Relaxed structures: IrAl

Biaxial strain was applied to IrAl in the (110) plane. Positive strain is tensile. The atoms and the rest of the lattice relaxed, so that the only stress is the imposed one.

IrAl (Pm-3m), relaxed in M06-SX (VASP):
{"group": "Pm-3m", "cell": {"a": 2.987}, "sites": [["Al", "1b", 0.5, 0.5, 0.5], ["Ir", "1a", 0, 0, 0]]}

IrAl (Pm-3m), +0.75% biaxial strain in the (110) plane, relaxed in r2SCAN (our DFT code):
{"group": "Cmmm", "cell": {"a": 4.208, "b": 4.264, "c": 3.015}, "sites": [["Al", "2c", 0, 0.5, 0.5], ["Ir", "2a", 0, 0, 0]]}

IrAl (Pm-3m), +0.75% biaxial strain in the (110) plane, relaxed in PBEsol (our DFT code):
{"group": "Cmmm", "cell": {"a": 4.202, "b": 4.259, "c": 3.012}, "sites": [["Al", "2c", 0, 0.5, 0.5], ["Ir", "2a", 0, 0, 0]]}

IrAl (Pm-3m), +0.75% biaxial strain in the (110) plane, relaxed in r2SCAN-L (VASP):
{"group": "Cmmm", "cell": {"a": 4.224, "b": 4.282, "c": 3.028}, "sites": [["Al", "2c", 0, 0.5, 0.5], ["Ir", "2a", 0, 0, 0]]}

IrAl (Pm-3m), +0.75% biaxial strain in the (110) plane, relaxed in r2SCAN+rVV10 (VASP):
{"group": "Cmmm", "cell": {"a": 4.204, "b": 4.26, "c": 3.012}, "sites": [["Al", "2c", 0, 0.5, 0.5], ["Ir", "2a", 0, 0, 0]]}

IrAl (Pm-3m), +0.75% biaxial strain in the (110) plane, relaxed in M06-SX (VASP):
{"group": "Cmmm", "cell": {"a": 4.199, "b": 4.257, "c": 3.01}, "sites": [["Al", "2c", 0, 0.5, 0.5], ["Ir", "2a", 0, 0, 0]]}

IrAl (Pm-3m), +0.75% biaxial strain in the (110) plane, relaxed in HSE06 (our DFT code):
{"group": "Cmmm", "cell": {"a": 4.198, "b": 4.252, "c": 3.007}, "sites": [["Al", "2c", 0, 0.5, 0.5], ["Ir", "2a", 0, 0, 0]]}

IrAl (Pm-3m), +1.5% biaxial strain in the (110) plane, relaxed in r2SCAN (our DFT code):
{"group": "Cmmm", "cell": {"a": 4.183, "b": 4.296, "c": 3.038}, "sites": [["Al", "2c", 0, 0.5, 0.5], ["Ir", "2a", 0, 0, 0]]}

IrAl (Pm-3m), +1.5% biaxial strain in the (110) plane, relaxed in PBEsol (our DFT code):
{"group": "Cmmm", "cell": {"a": 4.177, "b": 4.291, "c": 3.034}, "sites": [["Al", "2c", 0, 0.5, 0.5], ["Ir", "2a", 0, 0, 0]]}

IrAl (Pm-3m), +1.5% biaxial strain in the (110) plane, relaxed in r2SCAN-L (VASP):
{"group": "Cmmm", "cell": {"a": 4.198, "b": 4.314, "c": 3.05}, "sites": [["Al", "2c", 0, 0.5, 0.5], ["Ir", "2a", 0, 0, 0]]}

IrAl (Pm-3m), +1.5% biaxial strain in the (110) plane, relaxed in r2SCAN+rVV10 (VASP):
{"group": "Cmmm", "cell": {"a": 4.179, "b": 4.292, "c": 3.035}, "sites": [["Al", "2c", 0, 0.5, 0.5], ["Ir", "2a", 0, 0, 0]]}

IrAl (Pm-3m), +1.5% biaxial strain in the (110) plane, relaxed in M06-SX (VASP):
{"group": "Cmmm", "cell": {"a": 4.177, "b": 4.288, "c": 3.032}, "sites": [["Al", "2c", 0, 0.5, 0.5], ["Ir", "2a", 0, 0, 0]]}

IrAl (Pm-3m), +1.5% biaxial strain in the (110) plane, relaxed in HSE06 (our DFT code):
{"group": "Cmmm", "cell": {"a": 4.175, "b": 4.284, "c": 3.029}, "sites": [["Al", "2c", 0, 0.5, 0.5], ["Ir", "2a", 0, 0, 0]]}

IrAl (Pm-3m), +2.25% biaxial strain in the (110) plane, relaxed in r2SCAN (our DFT code):
{"group": "Cmmm", "cell": {"a": 4.159, "b": 4.328, "c": 3.06}, "sites": [["Al", "2c", 0, 0.5, 0.5], ["Ir", "2a", 0, 0, 0]]}

IrAl (Pm-3m), +2.25% biaxial strain in the (110) plane, relaxed in PBEsol (our DFT code):
{"group": "Cmmm", "cell": {"a": 4.151, "b": 4.323, "c": 3.057}, "sites": [["Al", "2c", 0, 0.5, 0.5], ["Ir", "2a", 0, 0, 0]]}

IrAl (Pm-3m), +2.25% biaxial strain in the (110) plane, relaxed in WC (GPAW):
{"group": "Cmmm", "cell": {"a": 4.161, "b": 4.335, "c": 3.065}, "sites": [["Al", "2c", 0, 0.5, 0.5], ["Ir", "2a", 0, 0, 0]]}

IrAl (Pm-3m), +2.25% biaxial strain in the (110) plane, relaxed in r2SCAN-L (VASP):
{"group": "Cmmm", "cell": {"a": 4.171, "b": 4.346, "c": 3.073}, "sites": [["Al", "2c", 0, 0.5, 0.5], ["Ir", "2a", 0, 0, 0]]}

IrAl (Pm-3m), +2.25% biaxial strain in the (110) plane, relaxed in r2SCAN+rVV10 (VASP):
{"group": "Cmmm", "cell": {"a": 4.155, "b": 4.323, "c": 3.057}, "sites": [["Al", "2c", 0, 0.5, 0.5], ["Ir", "2a", 0, 0, 0]]}

IrAl (Pm-3m), +2.25% biaxial strain in the (110) plane, relaxed in M06-SX (VASP):
{"group": "Cmmm", "cell": {"a": 4.135, "b": 4.32, "c": 3.055}, "sites": [["Al", "2c", 0, 0.5, 0.5], ["Ir", "2a", 0, 0, 0]]}

IrAl (Pm-3m), +2.25% biaxial strain in the (110) plane, relaxed in HSE06 (our DFT code):
{"group": "Cmmm", "cell": {"a": 4.153, "b": 4.316, "c": 3.052}, "sites": [["Al", "2c", 0, 0.5, 0.5], ["Ir", "2a", 0, 0, 0]]}

IrAl (Pm-3m), +2.25% biaxial strain in the (110) plane, other dimensions held, relaxed in r2SCAN (our DFT code):
{"group": "Cmmm", "cell": {"a": 4.233, "b": 4.328, "c": 3.06}, "sites": [["Al", "2c", 0, 0.5, 0.5], ["Ir", "2a", 0, 0, 0]]}

IrAl (Pm-3m), +2.25% biaxial strain in the (110) plane, other dimensions held, relaxed in PBEsol (our DFT code):
{"group": "Cmmm", "cell": {"a": 4.228, "b": 4.323, "c": 3.057}, "sites": [["Al", "2c", 0, 0.5, 0.5], ["Ir", "2a", 0, 0, 0]]}

IrAl (Pm-3m), +2.25% biaxial strain in the (110) plane, other dimensions held, relaxed in r2SCAN-L (VASP):
{"group": "Cmmm", "cell": {"a": 4.25, "b": 4.346, "c": 3.073}, "sites": [["Al", "2c", 0, 0.5, 0.5], ["Ir", "2a", 0, 0, 0]]}

IrAl (Pm-3m), +2.25% biaxial strain in the (110) plane, other dimensions held, relaxed in r2SCAN+rVV10 (VASP):
{"group": "Cmmm", "cell": {"a": 4.228, "b": 4.323, "c": 3.057}, "sites": [["Al", "2c", 0, 0.5, 0.5], ["Ir", "2a", 0, 0, 0]]}

IrAl (Pm-3m), +2.25% biaxial strain in the (110) plane, other dimensions held, relaxed in M06-SX (VASP):
{"group": "Cmmm", "cell": {"a": 4.225, "b": 4.32, "c": 3.055}, "sites": [["Al", "2c", 0, 0.5, 0.5], ["Ir", "2a", 0, 0, 0]]}

IrAl (Pm-3m), +2.25% biaxial strain in the (110) plane, other dimensions held, relaxed in HSE06 (our DFT code):
{"group": "Cmmm", "cell": {"a": 4.221, "b": 4.316, "c": 3.052}, "sites": [["Al", "2c", 0, 0.5, 0.5], ["Ir", "2a", 0, 0, 0]]}
